Relaxed structures: C8H12

Hydrostatic pressure was applied to C8H12. The atoms and the lattice relaxed at each pressure.

C8H12 (C2/c), relaxed in r2SCAN+D3(BJ):
{"group": "C2/c", "cell": {"a": 14.506, "b": 5.962, "c": 8.709, "beta": 121.25}, "sites": [["C", "8f", 0.0484, 0.3516, 0.074], ["C", "8f", 0.0676, 0.3951, 0.5788], ["C", "8f", 0.1313, 0.2573, 0.7441], ["C", "8f", 0.1672, 0.2789, 0.6104], ["H", "8f", 0.0561, 0.2861, 0.1973], ["H", "8f", 0.0966, 0.2488, 0.0379], ["H", "8f", 0.0972, 0.0988, 0.7513], ["H", "8f", 0.1575, 0.1342, 0.528], ["H", "8f", 0.1771, 0.3459, 0.8705], ["H", "8f", 0.2378, 0.3801, 0.6484]]}

C8H12 (C2/c), relaxed in rVV10:
{"group": "C2/c", "cell": {"a": 14.506, "b": 5.911, "c": 8.636, "beta": 120.87}, "sites": [["C", "8f", 0.0485, 0.3497, 0.0744], ["C", "8f", 0.0678, 0.3933, 0.5794], ["C", "8f", 0.1316, 0.2532, 0.7463], ["C", "8f", 0.1675, 0.2749, 0.6098], ["H", "8f", 0.056, 0.2827, 0.1992], ["H", "8f", 0.0969, 0.2454, 0.0374], ["H", "8f", 0.0974, 0.0925, 0.7544], ["H", "8f", 0.1576, 0.128, 0.5261], ["H", "8f", 0.1778, 0.3426, 0.8742], ["H", "8f", 0.2385, 0.3767, 0.6472]]}

C8H12 (C2/c), relaxed in HSE06+D3(BJ):
{"group": "C2/c", "cell": {"a": 14.83, "b": 6.004, "c": 8.823, "beta": 121.64}, "sites": [["C", "8f", 0.0474, 0.3534, 0.0732], ["C", "8f", 0.0664, 0.3961, 0.5779], ["C", "8f", 0.1297, 0.2582, 0.7405], ["C", "8f", 0.1637, 0.2823, 0.6082], ["H", "8f", 0.0554, 0.2878, 0.195], ["H", "8f", 0.0944, 0.2517, 0.0374], ["H", "8f", 0.0968, 0.1002, 0.747], ["H", "8f", 0.1541, 0.1398, 0.5257], ["H", "8f", 0.1752, 0.3445, 0.8664], ["H", "8f", 0.2327, 0.3835, 0.6457]]}

C8H12 (C2/c), at 2 GPa, relaxed in r2SCAN+D3(BJ):
{"group": "C2/c", "cell": {"a": 13.929, "b": 5.68, "c": 8.254, "beta": 120.13}, "sites": [["C", "8f", 0.0484, 0.3428, 0.0757], ["C", "8f", 0.07, 0.3928, 0.5812], ["C", "8f", 0.1345, 0.2528, 0.7554], ["C", "8f", 0.1736, 0.2715, 0.6158], ["H", "8f", 0.0554, 0.2766, 0.2052], ["H", "8f", 0.0971, 0.2315, 0.0368], ["H", "8f", 0.0991, 0.0877, 0.7654], ["H", "8f", 0.1649, 0.1177, 0.5322], ["H", "8f", 0.1797, 0.3501, 0.8849], ["H", "8f", 0.2461, 0.3775, 0.6538]]}

C8H12 (C2/c), at 2 GPa, relaxed in rVV10:
{"group": "C2/c", "cell": {"a": 13.974, "b": 5.671, "c": 8.269, "beta": 119.84}, "sites": [["C", "8f", 0.0481, 0.3412, 0.0748], ["C", "8f", 0.0702, 0.3923, 0.5818], ["C", "8f", 0.1349, 0.2517, 0.7564], ["C", "8f", 0.1736, 0.2698, 0.6151], ["H", "8f", 0.0546, 0.2727, 0.2041], ["H", "8f", 0.0971, 0.2297, 0.0352], ["H", "8f", 0.0998, 0.0854, 0.7679], ["H", "8f", 0.1648, 0.1145, 0.5312], ["H", "8f", 0.1806, 0.3497, 0.886], ["H", "8f", 0.2463, 0.376, 0.6519]]}

C8H12 (C2/c), at 2 GPa, relaxed in HSE06+D3(BJ):
{"group": "C2/c", "cell": {"a": 14.059, "b": 5.696, "c": 8.283, "beta": 120.35}, "sites": [["C", "8f", 0.0482, 0.3444, 0.0754], ["C", "8f", 0.0692, 0.3928, 0.5809], ["C", "8f", 0.1338, 0.2521, 0.7533], ["C", "8f", 0.1714, 0.2727, 0.6139], ["H", "8f", 0.0554, 0.2776, 0.2044], ["H", "8f", 0.0967, 0.2347, 0.0366], ["H", "8f", 0.0991, 0.087, 0.763], ["H", "8f", 0.1627, 0.1204, 0.5296], ["H", "8f", 0.1793, 0.3474, 0.8833], ["H", "8f", 0.2433, 0.3788, 0.6517]]}

C8H12 (C2/c), at 4 GPa, relaxed in r2SCAN+D3(BJ):
{"group": "C2/c", "cell": {"a": 13.643, "b": 5.534, "c": 8.03, "beta": 119.62}, "sites": [["C", "8f", 0.0482, 0.3377, 0.0765], ["C", "8f", 0.0714, 0.3921, 0.5822], ["C", "8f", 0.136, 0.2515, 0.7614], ["C", "8f", 0.1771, 0.2678, 0.6193], ["H", "8f", 0.0552, 0.2718, 0.2097], ["H", "8f", 0.0967, 0.221, 0.0357], ["H", "8f", 0.0997, 0.0831, 0.7727], ["H", "8f", 0.1691, 0.1089, 0.5354], ["H", "8f", 0.1806, 0.3539, 0.8923], ["H", "8f", 0.2493, 0.1237, 0.3424]]}

C8H12 (C2/c), at 4 GPa, relaxed in rVV10:
{"group": "C2/c", "cell": {"a": 13.681, "b": 5.541, "c": 8.071, "beta": 119.33}, "sites": [["C", "8f", 0.0479, 0.3366, 0.0756], ["C", "8f", 0.0715, 0.3917, 0.5829], ["C", "8f", 0.1362, 0.2508, 0.7618], ["C", "8f", 0.1772, 0.2666, 0.6189], ["H", "8f", 0.0539, 0.2682, 0.2077], ["H", "8f", 0.097, 0.2202, 0.0347], ["H", "8f", 0.1, 0.0817, 0.7744], ["H", "8f", 0.169, 0.1068, 0.5348], ["H", "8f", 0.1812, 0.3536, 0.8925], ["H", "8f", 0.2489, 0.1251, 0.3438]]}

C8H12 (C2/c), at 4 GPa, relaxed in HSE06+D3(BJ):
{"group": "C2/c", "cell": {"a": 13.718, "b": 5.546, "c": 8.036, "beta": 119.77}, "sites": [["C", "8f", 0.0482, 0.3395, 0.0767], ["C", "8f", 0.0707, 0.3916, 0.582], ["C", "8f", 0.1354, 0.2499, 0.7597], ["C", "8f", 0.1753, 0.2684, 0.6176], ["H", "8f", 0.0554, 0.2731, 0.2096], ["H", "8f", 0.097, 0.2245, 0.0362], ["H", "8f", 0.0996, 0.0815, 0.7704], ["H", "8f", 0.1674, 0.111, 0.5328], ["H", "8f", 0.1803, 0.3504, 0.8914], ["H", "8f", 0.2485, 0.3771, 0.656]]}

C8H12 (C2/c), at 6 GPa, relaxed in r2SCAN+D3(BJ):
{"group": "C2/c", "cell": {"a": 13.459, "b": 5.43, "c": 7.866, "beta": 119.3}, "sites": [["C", "8f", 0.0479, 0.3338, 0.0773], ["C", "8f", 0.0725, 0.3919, 0.5826], ["C", "8f", 0.137, 0.2508, 0.7656], ["C", "8f", 0.1797, 0.2657, 0.6221], ["H", "8f", 0.0553, 0.2689, 0.2137], ["H", "8f", 0.0957, 0.2123, 0.0347], ["H", "8f", 0.0999, 0.08, 0.7775], ["H", "8f", 0.1724, 0.103, 0.5381], ["H", "8f", 0.1808, 0.3569, 0.8978], ["H", "8f", 0.246, 0.1238, 0.339]]}

C8H12 (C2/c), at 6 GPa, relaxed in rVV10:
{"group": "C2/c", "cell": {"a": 13.501, "b": 5.444, "c": 7.92, "beta": 119.05}, "sites": [["C", "8f", 0.0477, 0.333, 0.0763], ["C", "8f", 0.0725, 0.3916, 0.5834], ["C", "8f", 0.1371, 0.2503, 0.7659], ["C", "8f", 0.1797, 0.2647, 0.6217], ["H", "8f", 0.054, 0.2654, 0.2113], ["H", "8f", 0.0962, 0.2123, 0.0339], ["H", "8f", 0.1002, 0.0791, 0.779], ["H", "8f", 0.1721, 0.1015, 0.5375], ["H", "8f", 0.1815, 0.3567, 0.8977], ["H", "8f", 0.2457, 0.1252, 0.3404]]}

C8H12 (C2/c), at 6 GPa, relaxed in HSE06+D3(BJ):
{"group": "C2/c", "cell": {"a": 13.5, "b": 5.438, "c": 7.864, "beta": 119.43}, "sites": [["C", "8f", 0.0482, 0.3358, 0.0777], ["C", "8f", 0.0718, 0.3911, 0.5824], ["C", "8f", 0.1365, 0.2489, 0.7641], ["C", "8f", 0.1782, 0.2659, 0.6205], ["H", "8f", 0.0557, 0.2704, 0.2139], ["H", "8f", 0.0965, 0.2162, 0.0356], ["H", "8f", 0.0997, 0.0779, 0.7754], ["H", "8f", 0.1709, 0.1045, 0.5355], ["H", "8f", 0.1807, 0.3532, 0.8971], ["H", "8f", 0.2477, 0.1234, 0.3404]]}
